Relaxed structures: CsAsF6

Films of CsAsF6 with (11-20) faces were cut to different thicknesses. Each has the bulk's composition, and bare surfaces. The in-plane lattice was held at the bulk's, and all atoms relaxed.

The (11-20) surface of CsAsF6 (R-3), 3.7 Å film, relaxed in r2SCAN (VASP):
8
Lattice="5.1421 0.0094 0 -1.1338 6.7698 0 0 0 15.7807" pbc="T T F"
F 3.777 2.658 6.529
F 0.8 3.785 6.891
F 3.861 4.962 7.503
Cs 2.571 0.005 7.89
As -0.567 3.385 7.89
F 0.147 1.817 8.278
F 3.208 2.994 8.89
F 0.231 4.121 9.251

The (11-20) surface of CsAsF6 (R-3), 3.7 Å film, relaxed in LDA (GPAW):
8
Lattice="4.9804 -0.0045 0 -1.116 6.5403 0 0 0 15.7807" pbc="T T F"
F 3.594 2.552 6.531
F 0.806 3.664 6.877
F 3.726 4.853 7.528
Cs 2.49 -0.002 7.89
As -0.558 3.27 7.89
F 0.138 1.683 8.253
F 3.059 2.872 8.903
F 0.27 3.984 9.25

The (11-20) surface of CsAsF6 (R-3), 3.7 Å film, relaxed in PBEsol (SIESTA):
8
Lattice="5.1813 -0.0287 0 -1.1926 6.7748 0 0 0 15.7807" pbc="T T F"
F 3.726 2.627 6.512
F 0.783 3.786 6.84
F 3.874 4.984 7.521
Cs 2.591 -0.014 7.89
As -0.596 3.387 7.89
F 0.115 1.762 8.26
F 3.206 2.96 8.94
F 0.262 4.119 9.269

The (11-20) surface of CsAsF6 (R-3), 7.4 Å film, relaxed in r2SCAN (VASP):
16
Lattice="5.1421 0.0094 0 -1.1338 6.7698 0 0 0 19.4882" pbc="T T F"
F 3.768 2.664 6.439
F 0.825 3.749 6.825
F 3.904 4.961 7.41
As 4.576 3.387 7.793
Cs 1.441 6.765 7.865
F 0.106 1.809 8.207
F 3.184 3.032 8.798
F 0.232 4.084 9.187
F 3.21 6.08 10.301
F 1.391 0.362 10.69
F 4.469 1.585 11.281
Cs 2 3.399 11.623
As -0.001 0.007 11.695
F -0.463 5.203 12.078
F 2.616 6.415 12.663
F 0.807 0.731 13.049

The (11-20) surface of CsAsF6 (R-3), 7.4 Å film, relaxed in LDA (GPAW):
16
Lattice="4.9804 -0.0045 0 -1.116 6.5403 0 0 0 19.4882" pbc="T T F"
F 3.61 2.533 6.501
F 0.841 3.626 6.904
F 3.755 4.838 7.471
As 4.416 3.255 7.861
Cs 1.371 6.526 7.918
F 0.097 1.683 8.282
F 3.01 2.906 8.857
F 0.226 3.968 9.264
F 3.08 5.838 10.224
F 1.412 0.36 10.631
F 4.326 1.582 11.207
As 0.007 0.01 11.627
Cs 1.935 3.28 11.571
F -0.448 4.968 12.017
F 2.466 6.18 12.584
F 0.813 0.733 12.987

The (11-20) surface of CsAsF6 (R-3), 7.4 Å film, relaxed in PBEsol (SIESTA):
16
Lattice="5.1813 -0.0287 0 -1.1926 6.7748 0 0 0 19.4882" pbc="T T F"
F 3.737 2.62 6.384
F 0.811 3.771 6.767
F 3.892 4.972 7.388
As 4.578 3.354 7.762
Cs 1.397 6.752 7.891
F 0.082 1.771 8.175
F 3.159 2.982 8.799
F 0.221 4.099 9.189
F 3.172 6.034 10.299
F 1.426 0.377 10.69
F 4.503 1.587 11.313
Cs 1.996 3.381 11.598
As 0.007 0.005 11.727
F -0.5 5.162 12.1
F 2.581 6.363 12.721
F 0.848 0.738 13.104

The (11-20) surface of CsAsF6 (R-3), 11.1 Å film, relaxed in r2SCAN (VASP):
24
Lattice="5.1421 0.0094 0 -1.1338 6.7698 0 0 0 23.1957" pbc="T T F"
F 3.77 2.642 6.37
F 0.826 3.726 6.753
F 3.905 4.943 7.332
As 4.576 3.369 7.724
Cs 1.436 6.749 7.761
F 0.107 1.791 8.141
F 3.185 3.017 8.727
F 0.232 4.073 9.113
F 3.193 6.085 10.217
F 1.405 0.336 10.614
F 4.5 1.583 11.2
As 0 0 11.598
Cs 2.004 3.39 11.598
F -0.492 5.196 11.996
F 2.604 6.443 12.582
F 0.815 0.694 12.979
F 3.776 2.706 14.083
F 0.824 3.762 14.468
F 3.901 4.988 15.055
Cs 2.572 0.03 15.435
As -0.568 3.41 15.471
F 0.104 1.836 15.864
F 3.182 3.053 16.443
F 0.239 4.138 16.825

The (11-20) surface of CsAsF6 (R-3), 11.1 Å film, relaxed in LDA (GPAW):
24
Lattice="4.9804 -0.0045 0 -1.116 6.5403 0 0 0 23.1957" pbc="T T F"
F 3.615 2.498 6.482
F 0.84 3.601 6.884
F 3.749 4.813 7.431
As 4.413 3.235 7.841
Cs 1.365 6.507 7.883
F 0.097 1.666 8.274
F 3.006 2.889 8.832
F 0.217 3.961 9.239
F 3.072 5.826 10.205
F 1.423 0.337 10.633
F 4.34 1.569 11.177
As 0 0 11.598
Cs 1.932 3.268 11.598
F -0.475 4.967 12.019
F 2.441 6.199 12.563
F 0.792 0.71 12.99
F 3.648 2.574 13.957
F 0.859 3.646 14.364
F 3.767 4.869 14.922
Cs 2.499 0.029 15.313
As -0.549 3.301 15.355
F 0.115 1.723 15.765
F 3.025 2.935 16.312
F 0.25 4.038 16.713

The (11-20) surface of CsAsF6 (R-3), 11.1 Å film, relaxed in PBEsol (SIESTA):
24
Lattice="5.1813 -0.0287 0 -1.1926 6.7748 0 0 0 23.1957" pbc="T T F"
F 3.731 2.614 6.317
F 0.807 3.758 6.69
F 3.894 4.964 7.32
As 4.579 3.344 7.695
Cs 1.389 6.747 7.769
F 0.083 1.757 8.097
F 3.166 2.972 8.736
F 0.232 4.088 9.114
F 3.168 6.019 10.185
F 1.439 0.362 10.599
F 4.512 1.574 11.184
As 0 0 11.598
Cs 1.994 3.373 11.598
F -0.524 5.172 12.012
F 2.549 6.384 12.597
F 0.821 0.727 13.01
F 3.757 2.658 14.081
F 0.822 3.774 14.46
F 3.906 4.989 15.099
Cs 2.6 -0.001 15.427
As -0.59 3.403 15.501
F 0.095 1.782 15.875
F 3.181 2.988 16.506
F 0.257 4.132 16.879
